Crystal record: LaPd2Pb (P4/mmm)

LaPd2Pb was built from LaPb3 (Pm-3m) by replacing 66.7% of the Pb by Pd in an ordered pattern.

Quantum ESPRESSO relaxed the cell in PBEsol, with GBRV 1.5 ultrasoft PBEsol pseudopotentials, cutoffs of 40 Ry for the orbitals and 320 Ry for the density, and Gaussian smearing of 0.1 eV. A copy was also relaxed with the machine-learned potential PET-OMAD-S and LDA (GPAW).

Computing times, on virtual CPUs of a shared Intel Xeon server
Method | k-points | One run
PBEsol (Quantum ESPRESSO) | 8×8×8 | 2.5 min on 2 CPUs
LDA (GPAW) | 8×8×8 | not given
rSCAN (VASP) | 8×8×8 | not given
PET-OMAD-S | n/a | under 1 s on 1 CPU
One run is the wall time to compute the 4-atom cell from scratch, at fixed geometry with those k-points, plus any analysis of its bands, orbitals and charges, which differs between methods.

The cell's proportions changed by 32% as it relaxed. A machine-learned potential finds that this structure, once disturbed, distorts and gains at least 102 meV per atom. The density of states is a broadened average over interpolated bands, and can be 20% or more from the value at the Fermi level itself.

data_LaPd2Pb
_symmetry_space_group_name_H-M 'P4/mmm'
_symmetry_Int_Tables_number 123
_cell_length_a 4.839
_cell_length_b 4.839
_cell_length_c 3.667
_cell_angle_alpha 90
_cell_angle_beta 90
_cell_angle_gamma 90
loop_
_atom_site_label
_atom_site_fract_x
_atom_site_fract_y
_atom_site_fract_z
La1 0 0 0
Pd1 0 0.5 0.5
Pb1 0.5 0.5 0

Property | PBEsol | PET-OMAD-S | LDA
Formation energy (eV/atom) | −0.548 | −0.583 | −0.545
Volume per atom (Å³) | 21.47 | 21.73 | 20.87
Bulk modulus (GPa) | 94 | 85 | 103
Density of states within 0.4 eV of E_F (states/eV per atom) | 0.54 | n/a | 0.52
Shear modulus (GPa) | 20 | 14 | 20
Debye temperature from elasticity (K) | 165 | 140 | 165

It has no band gap in PBEsol.

At 0 K, PBEsol finds a vibration that is very soft or unstable.